Relaxed structures: PbTe

In PbTe, a fraction x of the Te atoms was replaced by Se. Every composition used one cell of 8 atoms with 4 of these sites, and the atoms and the lattice relaxed.

Pb4Te3Se (Pm-3m), unstable to distortion according to a learned potential, relaxed in PBE (VASP):
{"group": "Pm-3m", "cell": {"a": 6.491}, "sites": [["Pb", "1a", 0, 0, 0], ["Pb", "3c", 0, 0.5, 0.5], ["Se", "1b", 0.5, 0.5, 0.5], ["Te", "3d", 0, 0, 0.5]]}

Pb4TeSe3 (Pm-3m), relaxed in PBE (VASP):
{"group": "Pm-3m", "cell": {"a": 6.319}, "sites": [["Pb", "1b", 0.5, 0.5, 0.5], ["Pb", "3d", 0, 0, 0.5], ["Se", "3c", 0, 0.5, 0.5], ["Te", "1a", 0, 0, 0]]}
